Relaxed structures: InGaSSe

Biaxial strain was applied to InGaSSe in the (0001) plane. Positive strain is tensile. The atoms and the rest of the lattice relaxed, so that the only stress is the imposed one.

InGaSSe (P3m1), relaxed in PBE+D3(BJ):
{"group": "P3m1", "cell": {"a": 3.811, "c": 16.031}, "sites": [["Ga", "1a", 0, 0, 0.9146], ["Ga", "1c", "2/3", "1/3", 0.414], ["In", "1a", 0, 0, 0.0779], ["In", "1c", "2/3", "1/3", 0.5781], ["S", "1a", 0, 0, 0.3525], ["S", "1a", 0, 0, 0.6547], ["Se", "1b", "1/3", "2/3", 0.1659], ["Se", "1b", "1/3", "2/3", 0.8422]]}

InGaSSe (P3m1), +1.2% biaxial strain in the (0001) plane, relaxed in PBE+D3(BJ):
{"group": "P3m1", "cell": {"a": 3.857, "c": 15.905}, "sites": [["Ga", "1a", 0, 0, 0.9139], ["Ga", "1c", "2/3", "1/3", 0.4134], ["In", "1a", 0, 0, 0.0787], ["In", "1c", "2/3", "1/3", 0.579], ["S", "1a", 0, 0, 0.3528], ["S", "1a", 0, 0, 0.6543], ["Se", "1b", "1/3", "2/3", 0.1657], ["Se", "1b", "1/3", "2/3", 0.8422]]}

InGaSSe (P3m1), +2.4% biaxial strain in the (0001) plane, relaxed in PBE+D3(BJ):
{"group": "P3m1", "cell": {"a": 3.902, "c": 15.767}, "sites": [["Ga", "1a", 0, 0, 0.9131], ["Ga", "1c", "2/3", "1/3", 0.4128], ["In", "1a", 0, 0, 0.0794], ["In", "1c", "2/3", "1/3", 0.5799], ["S", "1a", 0, 0, 0.3531], ["S", "1a", 0, 0, 0.6541], ["Se", "1b", "1/3", "2/3", 0.1655], ["Se", "1b", "1/3", "2/3", 0.8421]]}

InGaSSe (P3m1), +3.6% biaxial strain in the (0001) plane, relaxed in PBE+D3(BJ):
{"group": "P3m1", "cell": {"a": 3.948, "c": 15.618}, "sites": [["Ga", "1a", 0, 0, 0.9122], ["Ga", "1c", "2/3", "1/3", 0.412], ["In", "1a", 0, 0, 0.0804], ["In", "1c", "2/3", "1/3", 0.5808], ["S", "1a", 0, 0, 0.3533], ["S", "1a", 0, 0, 0.654], ["Se", "1b", "1/3", "2/3", 0.1654], ["Se", "1b", "1/3", "2/3", 0.8419]]}

InGaSSe (P3m1), +3.6% biaxial strain in the (0001) plane, other dimensions held, relaxed in PBE+D3(BJ):
{"group": "P3m1", "cell": {"a": 3.948, "c": 16.031}, "sites": [["Ga", "1a", 0, 0, 0.9141], ["Ga", "1c", "2/3", "1/3", 0.4141], ["In", "1a", 0, 0, 0.0785], ["In", "1c", "2/3", "1/3", 0.5792], ["S", "1a", 0, 0, 0.3563], ["S", "1a", 0, 0, 0.6509], ["Se", "1b", "1/3", "2/3", 0.1618], ["Se", "1b", "1/3", "2/3", 0.845]]}
